RbNa2YCl6 (R3)

RbNa2YCl6 was built from KNa2YCl6 (R3) by replacing K by Rb.

PBEsol: plane-wave DFT (our DFT code), gave the structure
HSE06: hybrid DFT (VASP), at the PBEsol geometry
PET-OMAD-S: machine-learned potential, relaxed for itself

Computing times, on virtual CPUs of a shared AMD EPYC server
Method | k-points | One run
PBEsol (our DFT code) | 4×4×4 | 26 s on 1 CPU
r2SCAN (our DFT code) | 4×4×4 | 29 s on 1 CPU
TASK (VASP) | 4×4×4 | not given
SOGGA11-X (VASP) | 2×2×2 | not given
HSE06 (VASP) | 2×2×2 | not given
PET-OMAD-S | n/a | under 1 s on 1 CPU
One run is the wall time to compute the 10-atom cell from scratch, at fixed geometry with those k-points, plus any analysis of its bands, orbitals and charges, which differs between methods.

The crystal is trigonal (R3). Its primitive cell in extended XYZ format, in Å:
10
Lattice="3.5709 2.0616 6.473 -3.5709 2.0616 6.473 0 -4.1233 6.473" pbc="T T T"
Na 0 0 15.598
Na 0 0 5.583
Cl -1.177 -1.938 10.722
Cl -1.09 1.988 10.722
Cl 2.267 -0.05 10.722
Cl 1.334 -1.493 7.669
Cl -1.961 -0.409 7.669
Cl 0.626 1.902 7.669
Rb 0 0 0.129
Y 0 0 9.381

Rb has 6 Cl at 3.14 to 3.36 Å; Na has 6 Cl at 2.73 to 2.89 Å; Y has 6 Cl at 2.63 Å.

Band gap (eV): PBEsol gives 5.27, HSE06 gives 6.78
Formation energy (eV/atom): PBEsol gives −2.100, PET-OMAD-S gives −2.083
Volume per atom (Å³): PBEsol gives 28.59, PET-OMAD-S gives 28.64
Mean static permittivity: PBEsol gives 6.1
Bulk modulus (GPa): PBEsol gives 17, PET-OMAD-S gives 17
Harmonic-mean electron mass (m_e): PBEsol gives 4.331

In PBEsol the gap is nearly direct; the valence edge is mainly Cl p; the conduction edge is mainly Y d. Local-orbital LDA in the program SIESTA disagrees on the volume per atom, giving 26.26 Å³. LDA in the program GPAW disagrees on the volume per atom, giving 26.30 Å³.

At 0 K, PBEsol finds no imaginary vibration at the zone centre, though PET-OMAD-S finds a vibration that is very soft or unstable.